Relaxed structures from a DFT study of interstitial Mo in AlF3 (R-3c)

They can include metastable forms and reference structures, such as a clean host or a free molecule. Learned potentials proposed many of the starting structures, and made any amorphous part.

A periodic cell (Al38F114Mo, atomic moments summing to 1.9 μB), relaxed in r2SCAN:
153
Lattice="0 0 -12.4844 7.326 9.8692 4.1615 12.21 -1.4099 -4.1615" pbc="T T T"
F 12.675 -0.132 -15.699
Al 11.805 1.041 -14.744
F 13.417 0.998 -13.61
F 6.278 0.282 -13.477
F 11.636 3.105 -13.482
F 16.114 5.28 -13.505
F 11.147 0.211 -13.37
F 8.676 1.03 -13.448
Al 4.858 -0.002 -12.428
Al 9.684 -0.037 -12.402
Al 12.197 4.364 -12.405
F 15.672 7.419 -11.453
F 18.152 8.055 -11.472
F 3.427 -0.312 -11.416
F 8.263 -0.326 -11.395
F 5.353 1.385 -11.402
F 10.17 1.423 -11.437
F 8.367 3.181 -11.441
F 13.211 3.241 -11.441
F 5.968 3.921 -11.386
F 15.701 3.885 -11.438
F 12.69 5.72 -11.401
F 10.69 -1.088 -11.344
F 10.785 3.985 -11.343
Al 12.198 -1.391 -10.396
Al 4.921 2.822 -10.392
Al 9.774 2.833 -10.385
Al 14.647 2.833 -10.432
Al 12.214 7.109 -10.372
Al 17.106 7.056 -10.427
F 1.974 -0.021 -9.376
F 8.75 1.742 -9.377
F 13.642 1.74 -9.418
F 3.775 1.798 -9.446
F 11.203 2.477 -9.356
F 14.251 4.251 -9.376
F 6.346 5.937 -9.371
F 11.215 5.997 -9.365
F 16.11 5.972 -9.4
F 13.673 6.771 -9.362
F 6.872 -0.025 -9.346
F 11.776 0.004 -9.347
F 6.311 2.455 -9.332
F 4.495 4.215 -9.336
F 9.348 4.214 -9.307
F 8.76 6.679 -9.324
F 16.65 8.424 -9.331
F 11.749 8.476 -9.323
Al 2.334 1.459 -8.405
Al 14.699 5.672 -8.359
Al 7.34 1.383 -8.318
Al 12.237 1.42 -8.334
Al 4.941 5.61 -8.295
Al 9.806 5.626 -8.293
F 8.366 0.246 -7.373
F 2.784 2.872 -7.381
F 12.741 2.864 -7.375
F 3.437 0.415 -7.336
F 13.255 0.364 -7.293
F 0.968 1.099 -7.281
F 5.912 1.076 -7.268
F 10.818 1.059 -7.281
F 7.789 2.772 -7.273
F 10.873 4.576 -7.288
F 15.697 4.582 -7.32
F 13.266 5.389 -7.322
F 5.323 7.043 -7.289
F 10.239 7.046 -7.271
F 15.11 7.067 -7.291
F 8.361 8.719 -7.342
F 5.989 4.582 -7.235
F 8.445 5.247 -7.181
F 13.179 8.755 -7.244
Al 9.791 -0.093 -6.326
Al 4.848 0.027 -6.271
Al 12.35 4.274 -6.314
Al 7.437 4.153 -6.16
Al 9.767 8.449 -6.242
Al 14.629 8.433 -6.213
F 9.276 1.297 -5.353
F 11.222 -0.429 -5.283
F 13.85 3.985 -5.291
F 6.289 -0.349 -5.222
F 4.444 1.411 -5.201
F 14.29 1.459 -5.245
F 6.336 3.096 -5.2
F 11.545 3.155 -5.239
F 3.872 3.866 -5.242
F 11.843 5.634 -5.177
F 16.683 5.61 -5.228
F 18.559 7.341 -5.216
F 8.785 7.376 -5.197
F 13.655 7.358 -5.175
F 6.34 8.107 -5.244
F 11.211 8.123 -5.21
F 16.088 8.086 -5.204
F 8.822 3.653 -5.115
F 7.014 5.579 -5.123
Al 14.86 2.872 -4.256
Al 4.89 2.822 -4.177
Al 17.119 7.001 -4.193
Al 7.343 7.082 -4.175
Al 12.205 7.075 -4.142
Al 9.663 2.28 -3.976
F 13.574 2.498 -3.162
F 5.368 4.267 -3.206
F 15.21 4.298 -3.173
F 5.884 6.782 -3.168
F 17.578 8.403 -3.176
F 7.737 8.536 -3.172
F 7.657 0.012 -3.118
F 2.931 0.062 -3.123
F 10.153 0.659 -3.119
F 5.823 1.747 -3.061
F 3.463 2.533 -3.127
Mo 11.723 3.379 -3.119
F 10.039 4.531 -3.077
F 13.229 5.974 -3.105
F 15.696 6.731 -3.113
F 10.78 6.844 -3.061
F 12.642 8.493 -3.138
F 8.214 2.448 -3.019
F 8.281 6.144 -2.997
Al 4.957 5.663 -2.154
Al 2.471 1.446 -2.079
Al 14.709 5.647 -2.072
Al 7.233 1.369 -2.003
Al 9.716 5.826 -1.977
F 1.454 0.31 -1.099
F 4.027 4.535 -1.139
F 6.37 5.318 -1.075
F 11.16 8.825 -1.069
F 16.078 8.76 -1.079
F 3.879 1.09 -1.004
F 6.864 2.809 -0.977
F 8.782 4.623 -0.992
F 13.631 4.613 -1.049
F 14.241 7.046 -1.037
F 8.744 9.592 -1.008
F 11.187 5.512 -0.944
F 9.255 7.16 -0.949
Al 7.348 4.242 0.006
Al 9.766 8.544 0.046
Al 14.641 8.473 -0.015
F 3.638 3.193 0.924
F 7.805 5.654 1.032
F 5.919 7.337 1.012
F 13.207 8.154 1.042
F 10.785 7.446 1.059
F 8.357 8.173 1.115
Al 7.349 7.013 2.074
F 6.868 8.39 3.098
Al 7.346 9.771 4.08

A periodic cell (Al38F114Mo, charge -2, atomic moments summing to 1.8 μB), relaxed in r2SCAN:
153
Lattice="0 0 -12.4844 7.326 9.8692 4.1615 12.21 -1.4099 -4.1615" pbc="T T T"
F 12.634 0.015 -15.499
Al 12.176 1.423 -14.521
F 6.322 0.351 -13.492
F 11.149 0.357 -13.481
F 8.744 1.06 -13.488
F 13.613 1.101 -13.467
F 11.756 2.834 -13.504
F 15.974 5.219 -13.517
Al 4.881 -0.011 -12.484
Al 12.199 4.242 -12.478
Al 9.73 -0.016 -12.432
F 3.458 -0.344 -11.468
F 10.785 -1.053 -11.421
F 8.31 -0.287 -11.355
F 5.295 1.405 -11.436
F 10.193 1.404 -11.417
F 3.441 3.128 -11.429
F 8.333 3.096 -11.446
F 13.22 3.164 -11.446
F 5.891 3.879 -11.443
F 10.764 3.895 -11.446
F 15.666 3.892 -11.424
F 12.665 5.621 -11.441
F 15.572 7.197 -11.249
F 17.888 8.259 -11.044
Al 4.867 2.814 -10.4
Al 9.773 2.81 -10.392
Al 14.653 2.825 -10.402
Al 12.294 7.069 -10.446
Al 17.012 7 -10.214
F 6.261 5.875 -9.457
F 2.019 0.014 -9.352
F 11.84 0.05 -9.393
F 3.867 1.742 -9.352
F 13.653 1.779 -9.358
F 6.312 2.497 -9.378
F 11.236 2.51 -9.395
F 9.369 4.207 -9.357
F 11.249 5.992 -9.391
F 8.804 6.62 -9.42
F 13.681 6.685 -9.356
F 11.844 8.456 -9.394
F 6.858 0.012 -9.35
F 8.751 1.754 -9.346
F 4.428 4.19 -9.334
F 14.216 4.215 -9.336
F 16.127 5.826 -9.229
F 16.514 8.367 -9.117
Al 2.429 1.402 -8.317
Al 7.298 1.43 -8.327
Al 12.205 1.435 -8.31
Al 4.867 5.646 -8.345
Al 14.635 5.606 -8.267
Al 9.81 5.65 -8.342
F 10.219 -1.083 -7.725
F 13.29 0.354 -7.36
F 3.446 0.346 -7.269
F 8.242 0.385 -7.264
F 1.018 1.052 -7.265
F 5.842 1.114 -7.313
F 10.73 1.212 -7.335
F 2.862 2.818 -7.271
F 12.653 2.849 -7.282
F 7.724 2.858 -7.298
F 5.896 4.604 -7.288
F 10.794 4.552 -7.325
F 8.363 5.307 -7.295
F 13.199 5.308 -7.261
F 10.238 7.026 -7.285
F 15.034 7.038 -7.262
F 5.289 7.082 -7.296
F 13.221 8.801 -7.286
F 15.617 4.524 -7.208
F 8.324 8.731 -7.242
Al 4.898 0.006 -6.252
Al 9.727 0.061 -6.288
Al 7.338 4.271 -6.255
Al 9.69 8.463 -6.288
Al 12.192 4.235 -6.23
Al 14.624 8.452 -6.21
F 9.295 1.563 -5.269
F 11.746 5.683 -5.25
F 16.753 5.676 -5.251
F 6.331 -0.3 -5.239
F 12.099 1.133 -5.223
F 4.481 1.427 -5.22
F 6.332 3.183 -5.217
F 11.123 3.325 -5.167
F 3.897 3.908 -5.218
F 13.617 3.878 -5.178
F 8.717 3.974 -5.152
F 6.883 5.662 -5.216
F 13.549 7.412 -5.221
F 18.519 7.39 -5.237
F 11.143 8.146 -5.206
F 16.028 8.068 -5.223
F 8.777 7.352 -5.149
F 6.285 8.096 -5.111
Al 12.08 -0.451 -4.646
Al 4.92 2.837 -4.187
Al 9.742 2.851 -4.152
Al 12.137 7.061 -4.173
Al 14.645 2.806 -4.149
Al 7.342 7.041 -4.138
Al 17.081 7.071 -4.063
F 15.293 6.467 -3.553
F 2.925 0.003 -3.155
F 3.486 2.487 -3.192
F 7.714 0.012 -3.059
F 5.902 1.769 -3.124
F 10.733 1.783 -3.072
F 13.21 2.444 -3.112
F 8.321 2.506 -3.091
F 5.29 4.231 -3.108
F 10.184 4.243 -3.088
F 8.302 5.942 -3.085
F 13.019 5.908 -3.102
F 5.903 6.671 -3.124
F 10.694 6.741 -3.133
F 7.764 8.45 -3.097
F 12.608 8.461 -3.136
F 15.01 4.132 -3.042
Al 14.567 5.638 -2.164
F 16.907 7.063 -2.234
Al 2.516 1.43 -2.148
Al 7.323 1.403 -2.068
Al 9.752 5.638 -2.065
Al 4.899 5.653 -2.047
Al 7.321 9.864 -2.049
F 14.219 7.055 -1.155
F 1.456 0.443 -1.112
F 3.926 1.049 -1.091
F 2.255 2.86 -1.107
F 13.586 4.575 -1.056
F 6.356 5.249 -1.057
F 11.206 8.8 -1.066
F 6.888 2.796 -1.025
F 8.773 4.523 -1.037
F 11.179 5.324 -1.016
F 9.338 7.041 -1.031
F 8.771 9.524 -1.023
F 3.914 4.636 -0.948
Mo 17.376 8.027 -0.569
Al 14.825 8.516 -0.117
Al 7.337 4.188 0.002
Al 9.799 8.451 -0.004
F 6.127 7.208 0.749
F 10.851 7.391 1.002
F 13.294 8.098 0.968
F 7.864 5.526 1.051
F 8.43 8.084 1.057
Al 7.366 6.958 2.015
F 6.949 8.211 3.097

A periodic cell (Al38F114Mo, charge -3, atomic moments summing to 1 μB), relaxed in r2SCAN:
153
Lattice="0 0 -12.4844 7.326 9.8692 4.1615 12.21 -1.4099 -4.1615" pbc="T T T"
F 12.627 -0.045 -15.588
Al 12.197 1.363 -14.557
F 6.317 0.342 -13.537
F 11.184 0.272 -13.524
F 8.753 1.065 -13.497
F 13.667 1.05 -13.535
F 16.12 5.32 -13.512
F 11.854 2.69 -13.439
F 13.813 4.445 -13.364
Al 4.898 -0.022 -12.475
Al 9.74 -0.029 -12.471
Al 12.3 4.13 -12.421
F 8.37 3.144 -11.48
F 5.902 3.839 -11.455
F 15.621 7.371 -11.476
F 18.066 8.105 -11.476
F 10.763 -1.064 -11.445
F 8.326 -0.372 -11.429
F 3.459 -0.339 -11.447
F 5.307 1.391 -11.439
F 10.191 1.385 -11.443
F 3.455 3.112 -11.445
F 13.234 3.066 -11.358
F 10.852 3.829 -11.376
F 15.682 3.881 -11.437
F 12.705 5.591 -11.379
Al 4.895 2.81 -10.409
Al 9.782 2.803 -10.414
Al 14.689 2.815 -10.364
Al 12.228 7.023 -10.381
Al 17.013 7.058 -10.434
F 6.909 0.033 -9.397
F 11.801 0.027 -9.399
F 2.07 0.067 -9.417
F 8.777 1.74 -9.376
F 6.343 2.498 -9.4
F 11.207 2.451 -9.354
F 4.466 4.246 -9.397
F 9.365 4.208 -9.381
F 14.205 4.234 -9.371
F 16.025 5.941 -9.416
F 6.318 6.016 -9.367
F 8.758 6.668 -9.395
F 16.584 8.475 -9.4
F 13.696 1.717 -9.331
F 3.907 1.779 -9.332
F 11.245 5.936 -9.325
F 13.659 6.73 -9.343
F 11.831 8.438 -9.329
Al 7.334 1.402 -8.359
Al 2.456 1.412 -8.309
Al 12.224 1.386 -8.329
Al 4.904 5.637 -8.334
Al 9.775 5.627 -8.331
Al 14.639 5.637 -8.304
F 8.307 5.251 -7.372
F 10.117 7.1 -7.392
F 8.328 8.825 -7.372
F 8.338 0.337 -7.297
F 13.207 0.339 -7.268
F 10.776 1.041 -7.297
F 0.997 1.069 -7.31
F 5.907 1.123 -7.333
F 2.885 2.841 -7.273
F 7.722 2.814 -7.337
F 12.664 2.806 -7.339
F 5.886 4.53 -7.332
F 10.797 4.548 -7.318
F 15.609 4.526 -7.273
F 13.216 5.266 -7.308
F 15.143 7.04 -7.325
F 5.292 7.051 -7.283
F 13.244 8.798 -7.302
F 3.45 0.422 -7.235
Al 9.755 -0.019 -6.25
Al 7.339 4.239 -6.268
Al 12.216 4.176 -6.252
Al 9.712 8.474 -6.283
Al 4.924 0.134 -6.215
Al 14.62 8.396 -6.188
F 6.814 5.713 -5.366
F 4.526 1.651 -5.346
F 11.195 2.999 -5.341
F 8.659 3.641 -5.266
F 9.644 5.743 -5.258
F 8.443 7.699 -5.301
F 11.199 -0.335 -5.215
F 6.449 -0.18 -5.191
F 9.336 1.317 -5.17
F 6.297 3.267 -5.18
F 13.66 3.761 -5.248
F 11.995 5.489 -5.154
F 16.642 5.647 -5.201
F 13.737 7.345 -5.225
F 18.441 7.513 -5.184
F 10.995 7.943 -5.229
F 6.132 8.178 -5.168
F 16.107 8.166 -5.172
F 3.875 3.996 -5.13
Al 9.797 2.779 -4.181
Al 14.642 2.774 -4.155
Al 10.776 6.394 -4.176
Al 7.175 7.074 -4.228
Al 17.067 7.051 -4.156
Al 4.9 2.871 -4.142
F 10.313 4.091 -3.261
F 8.028 5.873 -3.279
F 5.734 6.722 -3.181
F 7.611 8.481 -3.176
F 2.763 -0.07 -3.051
F 7.774 -0.036 -3.079
F 10.788 1.632 -3.137
F 5.911 1.752 -3.148
F 3.465 2.43 -3.143
F 8.357 2.419 -3.114
F 13.217 2.425 -3.12
F 5.29 4.233 -3.084
F 15.11 4.158 -3.098
F 15.676 6.667 -3.09
F 17.505 8.438 -3.082
F 13.209 5.825 -2.882
F 12.534 8.542 -2.897
Al 2.446 1.345 -2.1
Al 7.34 1.403 -2.084
Al 4.837 5.646 -2.062
Al 14.663 5.581 -2.052
Al 7.334 9.847 -2.071
Al 9.119 6.339 -1.873
Mo 11.417 6.89 -1.924
F 3.831 4.54 -1.051
F 8.674 4.664 -1.072
F 7.725 7.016 -1.123
F 1.407 0.359 -1.024
F 3.889 1.041 -1.043
F 2.052 2.755 -1.035
F 6.908 2.792 -1.042
F 11.316 5.043 -0.951
F 6.167 5.185 -0.996
F 14.217 7.053 -1.011
F 16.101 8.754 -1.038
F 8.753 9.57 -1.045
F 11.415 9.279 -0.686
Al 9.878 8.312 -0.184
Al 7.332 4.23 -0.027
Al 14.636 8.49 -0.023
Al 19.507 8.456 -0.032
F 5.898 7.389 1.019
F 8.401 8.066 1.026
F 13.229 8.114 1.037
F 7.704 5.563 1.101
F 10.797 7.384 1.188
Al 7.361 7.055 2.02
F 6.9 8.464 3.076

A periodic cell (Al38F114Mo, charge -1, atomic moments summing to 0.9 μB), relaxed in r2SCAN:
153
Lattice="0 0 -12.4844 7.326 9.8692 4.1615 12.21 -1.4099 -4.1615" pbc="T T T"
F 12.628 -0.001 -15.61
Al 12.225 1.403 -14.553
F 6.325 0.336 -13.512
F 11.199 0.332 -13.513
F 8.76 1.077 -13.494
F 13.658 1.101 -13.501
F 11.834 2.798 -13.495
F 16.16 5.324 -13.468
F 13.79 4.49 -13.36
Al 4.901 -0.011 -12.47
Al 9.751 -0.014 -12.466
Al 12.287 4.157 -12.405
F 3.421 -0.294 -11.501
F 5.905 3.893 -11.46
F 15.65 7.361 -11.481
F 10.777 -1.078 -11.444
F 8.33 -0.355 -11.428
F 5.33 1.404 -11.438
F 10.191 1.396 -11.429
F 3.476 3.082 -11.45
F 13.231 3.069 -11.372
F 8.36 3.176 -11.439
F 10.826 3.848 -11.397
F 15.688 3.861 -11.427
F 12.669 5.597 -11.375
F 18.077 8.136 -11.447
Al 4.913 2.821 -10.407
Al 9.78 2.809 -10.388
Al 14.685 2.797 -10.363
Al 12.21 7.032 -10.383
Al 17.062 7.059 -10.412
F 11.783 -0.003 -9.373
F 2.032 0.111 -9.441
F 6.916 0.051 -9.369
F 8.783 1.748 -9.351
F 6.351 2.518 -9.384
F 4.481 4.238 -9.366
F 9.365 4.22 -9.352
F 14.255 4.22 -9.381
F 11.184 5.987 -9.357
F 16.056 5.959 -9.411
F 8.74 6.686 -9.36
F 13.643 6.715 -9.353
F 11.798 8.46 -9.373
F 16.628 8.477 -9.386
F 13.677 1.716 -9.326
F 3.912 1.78 -9.335
F 11.22 2.46 -9.349
F 6.332 5.958 -9.338
Al 2.46 1.429 -8.321
Al 7.33 1.426 -8.333
Al 12.218 1.38 -8.32
Al 4.918 5.619 -8.286
Al 9.766 5.63 -8.294
Al 14.673 5.64 -8.321
F 13.255 5.204 -7.368
F 8.299 8.835 -7.366
F 13.227 0.307 -7.282
F 3.467 0.375 -7.282
F 8.317 0.353 -7.268
F 10.774 1.044 -7.296
F 1.023 1.057 -7.284
F 2.895 2.813 -7.252
F 7.767 2.836 -7.312
F 12.636 2.757 -7.265
F 5.899 4.541 -7.264
F 15.672 4.539 -7.288
F 10.819 4.566 -7.297
F 8.331 5.27 -7.284
F 5.334 7.042 -7.255
F 15.122 7.049 -7.324
F 10.113 7.104 -7.344
F 13.219 8.798 -7.281
F 5.899 1.22 -7.248
Al 9.75 -0.007 -6.256
Al 12.266 4.188 -6.259
Al 9.695 8.537 -6.318
Al 4.914 0.115 -6.247
Al 7.337 4.214 -6.226
Al 14.64 8.421 -6.187
Al 19.53 8.454 -6.236
F 12.134 5.617 -5.304
F 8.53 7.697 -5.253
F 11.069 8.115 -5.306
F 11.19 -0.334 -5.22
F 4.412 1.428 -5.159
F 9.385 1.367 -5.18
F 14.245 1.355 -5.172
F 6.278 3.148 -5.207
F 11.201 3.187 -5.181
F 8.665 3.707 -5.189
F 13.715 3.782 -5.234
F 3.889 3.9 -5.158
F 16.666 5.627 -5.195
F 6.91 5.652 -5.218
F 13.793 7.394 -5.168
F 18.547 7.382 -5.169
F 16.175 8.163 -5.211
F 6.287 -0.259 -5.095
F 9.8 5.786 -5.053
F 6.199 8.15 -5.144
Al 11.08 6.623 -4.305
Al 12.172 -1.39 -4.191
Al 14.697 2.775 -4.151
Al 17.084 7.043 -4.165
Al 7.268 7.076 -4.167
Al 4.892 2.827 -4.121
Al 9.772 2.799 -4.142
F 2.891 -0.002 -3.13
F 7.752 -0.044 -3.068
F 5.891 1.739 -3.098
F 10.808 1.73 -3.115
F 8.331 2.393 -3.122
F 3.452 2.493 -3.093
F 13.262 2.467 -3.1
F 15.259 4.102 -3.062
F 5.341 4.227 -3.104
F 8.183 6 -3.073
F 5.83 6.726 -3.136
F 15.697 6.653 -3.092
F 17.506 8.441 -3.096
F 7.707 8.456 -3.083
F 10.084 4.13 -3.025
F 13.34 5.577 -3.019
F 12.794 8.645 -3.03
Al 9.708 5.734 -2.153
Al 2.454 1.391 -2.075
Al 7.331 1.396 -2.056
Al 14.767 5.513 -2.057
Al 4.884 5.637 -2.071
Mo 11.976 6.904 -2.133
F 1.413 0.328 -1.066
F 3.899 1.055 -1.057
F 14.221 7.04 -1.077
F 11.147 8.789 -1.077
F 6.926 2.829 -1.039
F 3.915 4.518 -1.044
F 8.773 4.612 -1.021
F 6.323 5.314 -1.037
F 16.055 8.799 -1.046
F 8.748 9.558 -1.013
F 11.274 5.218 -0.908
F 9.159 7.045 -0.882
Al 7.352 4.25 -0.006
Al 9.705 8.456 0.036
Al 14.642 8.467 0.003
F 5.9 7.376 1.039
F 10.789 7.39 1.031
F 13.213 8.078 1.023
F 7.74 5.65 1.059
F 8.321 8.189 1.141
Al 7.312 7.048 2.102
F 6.842 8.453 3.133

A periodic cell (Al38F114Mo, charge +1, atomic moments summing to 0.9 μB), relaxed in r2SCAN:
153
Lattice="0 0 -12.4844 7.326 9.8692 4.1615 12.21 -1.4099 -4.1615" pbc="T T T"
F 12.604 0.032 -15.618
Al 12.18 1.371 -14.521
F 6.31 0.306 -13.494
F 11.215 0.313 -13.464
F 8.744 1.055 -13.5
F 13.657 1.104 -13.543
F 11.815 2.829 -13.543
F 16.102 5.325 -13.472
Al 4.873 0.001 -12.466
Al 9.753 -0.017 -12.456
Al 12.21 4.232 -12.465
F 3.419 -0.301 -11.464
F 18.095 8.15 -11.45
F 10.765 -1.098 -11.432
F 8.323 -0.346 -11.42
F 5.327 1.397 -11.415
F 10.183 1.398 -11.424
F 3.471 3.083 -11.388
F 8.342 3.159 -11.439
F 13.239 3.177 -11.445
F 5.9 3.895 -11.424
F 10.787 3.869 -11.44
F 15.681 3.891 -11.428
F 12.615 5.647 -11.443
F 15.663 7.38 -11.44
Al 4.927 2.803 -10.358
Al 9.761 2.816 -10.392
Al 14.663 2.814 -10.397
Al 12.217 7.062 -10.397
Al 17.117 7.064 -10.416
F 11.755 -0.036 -9.368
F 1.953 0.06 -9.387
F 13.627 1.721 -9.397
F 9.346 4.255 -9.38
F 6.327 5.984 -9.356
F 16.141 5.97 -9.373
F 8.75 6.748 -9.36
F 13.684 6.713 -9.398
F 16.673 8.453 -9.356
F 6.888 -0.002 -9.35
F 3.895 1.739 -9.33
F 8.761 1.749 -9.347
F 6.346 2.49 -9.336
F 11.193 2.469 -9.342
F 4.482 4.229 -9.345
F 14.251 4.227 -9.347
F 11.208 5.996 -9.343
F 11.789 8.46 -9.349
Al 12.197 1.344 -8.353
Al 14.727 5.662 -8.358
Al 2.44 1.418 -8.314
Al 7.331 1.401 -8.305
Al 4.909 5.638 -8.3
Al 9.739 5.682 -8.341
F 12.713 2.768 -7.35
F 13.247 5.385 -7.353
F 3.451 0.344 -7.265
F 8.326 0.298 -7.301
F 13.225 0.331 -7.283
F 1.003 1.081 -7.276
F 5.897 1.099 -7.251
F 10.767 1.055 -7.268
F 2.869 2.827 -7.286
F 7.774 2.807 -7.267
F 10.748 4.547 -7.338
F 5.912 4.564 -7.267
F 15.698 4.569 -7.278
F 8.353 5.294 -7.268
F 5.34 7.056 -7.276
F 10.19 7.077 -7.269
F 15.082 7.055 -7.28
F 8.315 8.819 -7.295
F 13.194 8.785 -7.265
Al 12.26 4.226 -6.552
Al 9.739 -0.046 -6.251
Al 9.742 8.515 -6.252
Al 4.88 0.048 -6.195
Al 7.336 4.215 -6.234
Al 14.63 8.457 -6.232
F 6.319 -0.309 -5.164
F 11.167 -0.327 -5.199
F 4.438 1.431 -5.173
F 14.283 1.447 -5.2
F 6.321 3.145 -5.195
F 8.753 3.825 -5.181
F 3.875 3.892 -5.188
F 14.103 4.001 -5.165
F 6.947 5.636 -5.195
F 16.688 5.601 -5.196
F 8.787 7.419 -5.2
F 13.567 7.41 -5.197
F 18.524 7.362 -5.216
F 6.348 8.137 -5.218
F 16.05 8.081 -5.189
F 9.143 1.263 -5.143
F 11.046 2.741 -5.139
F 11.422 5.97 -5.097
F 11.173 8.375 -5.148
Al 12.193 -1.395 -4.177
Al 14.884 2.776 -4.161
Al 17.098 7.026 -4.174
Al 7.349 7.065 -4.179
Al 9.608 2.647 -4.131
Al 4.891 2.83 -4.144
Mo 12.209 4.224 -4.143
Al 12.122 7.27 -4.136
F 13.205 2.498 -3.197
F 10.197 4.243 -3.185
F 13.214 5.959 -3.188
F 2.873 0.014 -3.104
F 7.748 -0.001 -3.1
F 5.868 1.739 -3.087
F 3.453 2.512 -3.108
F 5.358 4.243 -3.143
F 8.375 5.999 -3.132
F 5.925 6.728 -3.134
F 15.657 6.669 -3.132
F 17.514 8.434 -3.134
F 7.777 8.462 -3.128
F 12.7 8.518 -3.059
F 10.668 1.707 -2.987
F 8.248 2.51 -3.049
F 15.14 4.159 -2.999
F 10.794 6.847 -2.963
Al 2.455 1.422 -2.078
Al 4.952 5.641 -2.094
Al 7.328 9.85 -2.09
Al 7.285 1.382 -2.027
Al 14.702 5.641 -2.037
Al 9.747 5.688 -2.037
F 8.777 4.54 -1.056
F 13.624 4.591 -1.059
F 6.404 5.33 -1.064
F 11.192 5.276 -1.054
F 14.198 7.051 -1.057
F 16.071 8.716 -1.064
F 1.421 0.383 -1.032
F 3.885 1.085 -1.032
F 6.879 2.806 -0.995
F 4.113 4.466 -0.994
F 9.307 7.048 -0.973
F 11.195 8.817 -1.02
F 8.752 9.533 -1.031
Al 7.336 4.231 0.012
Al 9.763 8.478 0.025
Al 14.651 8.458 0.01
F 7.764 5.645 1.048
F 5.887 7.371 1.039
F 13.217 8.122 1.038
F 10.776 7.402 1.058
F 8.327 8.148 1.06
Al 7.317 7.06 2.077
F 6.886 8.477 3.111

A periodic cell (Al38F114Mo, charge +3, atomic moments summing to 2.8 μB), relaxed in r2SCAN:
153
Lattice="0 0 -12.4844 7.326 9.8692 4.1615 12.21 -1.4099 -4.1615" pbc="T T T"
F 12.616 0.031 -15.61
Al 12.18 1.293 -14.458
F 11.813 2.837 -13.582
F 6.296 0.298 -13.466
F 11.153 0.299 -13.489
F 8.738 1.063 -13.488
F 13.65 1.068 -13.51
F 16.143 5.281 -13.488
Al 4.86 -0.006 -12.44
Al 9.72 -0.031 -12.432
Al 12.21 4.231 -12.427
F 13.248 3.17 -11.456
F 10.773 3.862 -11.456
F 12.609 5.659 -11.456
F 10.762 -1.102 -11.431
F 3.408 -0.323 -11.439
F 8.297 -0.328 -11.405
F 5.319 1.387 -11.384
F 10.184 1.392 -11.423
F 3.469 3.093 -11.354
F 8.328 3.155 -11.425
F 5.869 3.887 -11.407
F 15.682 3.895 -11.423
F 15.667 7.386 -11.436
F 18.091 8.162 -11.444
Al 9.752 2.801 -10.385
Al 14.677 2.817 -10.385
Al 12.2 7.074 -10.384
Al 17.115 7.065 -10.408
Al 4.942 2.783 -10.315
F 2.001 0.011 -9.354
F 11.752 -0.038 -9.368
F 13.632 1.739 -9.377
F 9.34 4.245 -9.378
F 16.136 5.969 -9.367
F 13.656 6.709 -9.377
F 8.741 6.762 -9.367
F 6.876 -0.027 -9.308
F 3.898 1.726 -9.306
F 8.765 1.733 -9.33
F 6.362 2.485 -9.304
F 11.2 2.481 -9.337
F 4.479 4.217 -9.327
F 14.23 4.232 -9.338
F 6.34 5.967 -9.341
F 11.199 5.979 -9.338
F 16.649 8.446 -9.34
F 11.769 8.462 -9.331
Al 12.205 1.339 -8.366
Al 9.707 5.68 -8.366
Al 14.716 5.672 -8.366
Al 2.458 1.392 -8.279
Al 7.343 1.393 -8.278
Al 4.936 5.615 -8.271
F 8.344 0.294 -7.277
F 13.232 0.348 -7.271
F 1.005 1.068 -7.274
F 10.792 1.067 -7.263
F 2.872 2.816 -7.263
F 12.69 2.778 -7.304
F 10.712 4.54 -7.303
F 15.658 4.585 -7.263
F 8.336 5.286 -7.27
F 13.226 5.372 -7.304
F 10.179 7.039 -7.263
F 5.342 7.052 -7.268
F 15.061 7.056 -7.27
F 8.293 8.803 -7.294
F 3.467 0.319 -7.245
F 5.907 1.093 -7.224
F 7.796 2.793 -7.221
F 5.904 4.53 -7.243
F 13.173 8.771 -7.222
Al 12.209 4.23 -6.557
Al 9.773 -0.064 -6.27
Al 9.709 8.487 -6.271
Al 4.887 0.069 -6.154
Al 7.328 4.215 -6.225
Al 14.638 8.465 -6.226
F 11.191 -0.315 -5.201
F 9.305 1.355 -5.214
F 14.218 1.465 -5.165
F 11.257 3.142 -5.169
F 3.885 3.906 -5.168
F 8.811 3.874 -5.166
F 13.63 3.949 -5.168
F 6.947 5.629 -5.181
F 11.743 5.6 -5.169
F 16.656 5.622 -5.201
F 18.532 7.349 -5.217
F 8.782 7.386 -5.201
F 13.602 7.352 -5.165
F 6.349 8.147 -5.217
F 16.053 8.09 -5.182
F 11.171 8.182 -5.214
F 6.325 -0.306 -5.145
F 4.436 1.448 -5.144
F 6.354 3.15 -5.146
Al 17.108 7.03 -4.182
Al 7.337 7.073 -4.181
Al 9.565 2.667 -4.139
Al 14.885 2.722 -4.139
Al 4.891 2.844 -4.117
Al 12.178 7.301 -4.14
Mo 12.21 4.23 -3.713
F 2.893 0.029 -3.082
F 7.757 0.024 -3.083
F 5.868 1.749 -3.063
F 10.799 1.812 -3.132
F 3.451 2.536 -3.06
F 13.232 2.515 -3.088
F 10.213 4.202 -3.089
F 15.01 4.218 -3.132
F 5.341 4.26 -3.115
F 8.371 5.978 -3.126
F 13.184 5.973 -3.089
F 5.919 6.745 -3.132
F 10.821 6.66 -3.133
F 15.643 6.681 -3.126
F 7.791 8.45 -3.12
F 17.533 8.421 -3.131
F 8.269 2.498 -3.031
F 12.68 8.508 -3.031
Al 2.454 1.42 -2.064
Al 4.936 5.677 -2.109
Al 7.329 9.844 -2.085
Al 7.264 1.378 -1.992
Al 9.681 5.725 -1.974
Al 14.769 5.673 -1.974
F 3.942 4.564 -1.051
F 13.615 4.584 -1.098
F 11.202 5.27 -1.099
F 1.42 0.383 -1.02
F 3.864 1.109 -0.985
F 6.87 2.812 -0.984
F 8.752 4.564 -1.026
F 6.335 5.312 -1.031
F 9.334 7.112 -1.005
F 14.228 7.059 -1.026
F 11.204 8.82 -1.003
F 16.084 8.778 -1.031
F 8.758 9.558 -1.017
Al 7.301 4.225 0.044
Al 14.659 8.483 0.044
Al 19.511 8.458 -0.021
Al 9.765 8.518 0.052
F 7.748 5.646 1.048
F 5.864 7.358 1.04
F 10.765 7.404 1.061
F 13.219 8.13 1.059
F 8.316 8.151 1.052
Al 7.302 7.061 2.075
F 6.865 8.476 3.104
